In8N5As3 (Pm)

This crystal was derived from Ga8P5As3 (Pm; itself made from GaP by substitution) by replacing Ga by In, then replacing P by N.

PBE: plane-wave DFT (VASP), gave the structure
PET-OMat-S: machine-learned potential, relaxed for itself

Computing times, on virtual CPUs of a shared server
Method | k-points | One run
PBE (VASP) | 4×3×3 | 5.4 min on 4 CPUs
HSE06 (VASP) | 2×2×2 | 10 min on 12 CPUs
PET-OMat-S | n/a | under 1 s on 1 CPU
One run is the wall time to compute the 16-atom cell from scratch, at fixed geometry with those k-points, plus any analysis of its bands, orbitals and charges, which differs between methods.

A review of the runs doubts the band gap from HSE06 (VASP), as the step to a band edge, which was taken from another method's bands, may not hold here.

data_In8N5As3
_symmetry_space_group_name_H-M 'Pm'
_symmetry_Int_Tables_number 6
_cell_length_a 6.241
_cell_length_b 7.682
_cell_length_c 6.759
_cell_angle_alpha 90
_cell_angle_beta 90.39
_cell_angle_gamma 90
loop_
_atom_site_label
_atom_site_fract_x
_atom_site_fract_y
_atom_site_fract_z
N1 0.6245 0.5 0.6512
N2 0.1117 0.5 0.3335
N3 0.6149 0.2621 0.1799
N4 0.1201 0 0.3123
In1 0.5506 0.2814 0.8534
In2 0.0536 0 0.6266
In3 0.9732 0.5 0.6277
In4 0.4771 0.5 0.3429
In5 0.9712 0.2512 0.2063
In6 0.4748 0 0.2784
As1 0.1331 0.2606 0.8512
As2 0.6333 0 0.6457

At 0 K, PET-OMat-S finds no imaginary vibration in a supercell of 64 atoms. In PBE it is unstable against its elements.

Method | Formation energy (eV/atom) | Volume per atom (Å³) | Bulk modulus (GPa)
PBE | 0.127 | 20.25 | n/a
PET-OMat-S | 0.082 | 20.28 | 80

It has no band gap in PBE. Local-orbital LDA in the program CP2K disagrees on the formation energy, giving −0.048 eV/atom.